Crystal record: Zr2VPd3Si3 (Amm2)

Zr2VPd3Si3 was derived from Zr2VRu3Si3 (Amm2; itself made from ZrRuSi by substitution) by replacing Ru by Pd.

We optimised the atoms and lattice with plane-wave PBE in VASP, keeping the symmetry. For comparison we relaxed it with the machine-learned potential PET-OMat-S.

Computing times, on virtual CPUs of a shared server
Method | k-points | One run
PBE (VASP) | 8×5×5 | 3 min on 4 CPUs
revTPSS (VASP) | 8×5×5 | 13 min on 8 CPUs
PET-OMat-S | n/a | under 1 s on 1 CPU
One run is the wall time to compute the 9-atom cell from scratch, at fixed geometry with those k-points, plus any analysis of its bands, orbitals and charges, which differs between methods.

The density of states is a broadened average over interpolated bands, and can be 20% or more from the value at the Fermi level itself. The spins were started parallel, and another order may lie lower.

Orthorhombic, Amm2 (No. 38), with a = 3.898 Å, b = 11.063 Å, c = 6.614 Å
Si 2b (1/2, 0, 0.034), 4d (0, 0.1550, 0.491)
V 2b (1/2, 0, 0.418)
Zr 4e (1/2, 0.2956, 0.285)
Pd 2a (0, 0, 0.749), 4d (0, 0.1292, 0.124)

Property | Method and value
Formation energy (eV/atom) | PBE gives −0.796, PET-OMat-S gives −0.798
Spin moment per atom (μB) | PBE gives 0.10
Volume per atom (Å³) | PBE gives 15.85, PET-OMat-S gives 15.82
Bulk modulus (GPa) | PET-OMat-S gives 158
Density of states at E_F (states/eV per atom) | PBE gives 0.48

It has no band gap in PBE, and the states at the Fermi level are mainly V d and Zr d.

At 0 K, PET-OMat-S finds no imaginary vibration in a supercell of 72 atoms.